Relaxed structures: Pt3Sn

In Pt3Sn, a fraction x of the Sn atoms was replaced by Pb. Every composition used one cell of 16 atoms with 4 of these sites, and the atoms and the lattice relaxed.

Pt3Sn (Pm-3m), relaxed in vdW-DF2 (VASP):
{"group": "Pm-3m", "cell": {"a": 4.208}, "sites": [["Pt", "3c", 0, 0.5, 0.5], ["Sn", "1a", 0, 0, 0]]}

Pt12Sn3Pb (Im-3m), relaxed in PBEsol (VASP):
{"group": "Im-3m", "cell": {"a": 8.045}, "sites": [["Pb", "2a", 0, 0, 0], ["Pt", "24h", 0, 0.2523, 0.2523], ["Sn", "6b", 0, 0, 0.5]]}

Pt12Sn3Pb (Im-3m), relaxed in vdW-DF2 (VASP):
{"group": "Im-3m", "cell": {"a": 8.463}, "sites": [["Pb", "2a", 0, 0, 0], ["Pt", "24h", 0, 0.2533, 0.2533], ["Sn", "6b", 0, 0, 0.5]]}

Pt6SnPb (P4/mmm), relaxed in r2SCAN (VASP):
{"group": "P4/mmm", "cell": {"a": 5.761, "c": 4.046}, "sites": [["Pb", "1a", 0, 0, 0], ["Pt", "2f", 0, 0.5, 0], ["Pt", "4k", 0.2554, 0.2554, 0.5], ["Sn", "1c", 0.5, 0.5, 0]]}

Pt6SnPb (P4/mmm), relaxed in PBEsol (VASP):
{"group": "P4/mmm", "cell": {"a": 5.721, "c": 4.023}, "sites": [["Pb", "1a", 0, 0, 0], ["Pt", "2f", 0, 0.5, 0], ["Pt", "4k", 0.2548, 0.2548, 0.5], ["Sn", "1c", 0.5, 0.5, 0]]}

Pt6SnPb (P4/mmm), relaxed in vdW-DF2 (VASP):
{"group": "P4/mmm", "cell": {"a": 6.047, "c": 4.213}, "sites": [["Pb", "1a", 0, 0, 0], ["Pt", "2f", 0, 0.5, 0], ["Pt", "4k", 0.2574, 0.2574, 0.5], ["Sn", "1c", 0.5, 0.5, 0]]}

Pt12SnPb3 (Im-3m), relaxed in PBEsol (VASP):
{"group": "Im-3m", "cell": {"a": 8.107}, "sites": [["Pb", "6b", 0, 0, 0.5], ["Pt", "24h", 0, 0.2476, 0.2476], ["Sn", "2a", 0, 0, 0]]}

Pt12SnPb3 (Im-3m), relaxed in vdW-DF2 (VASP):
{"group": "Im-3m", "cell": {"a": 8.554}, "sites": [["Pb", "6b", 0, 0, 0.5], ["Pt", "24h", 0, 0.2463, 0.2463], ["Sn", "2a", 0, 0, 0]]}

Pt3Pb (Pm-3m), relaxed in vdW-DF2 (VASP):
{"group": "Pm-3m", "cell": {"a": 4.297}, "sites": [["Pb", "1a", 0, 0, 0], ["Pt", "3c", 0, 0.5, 0.5]]}
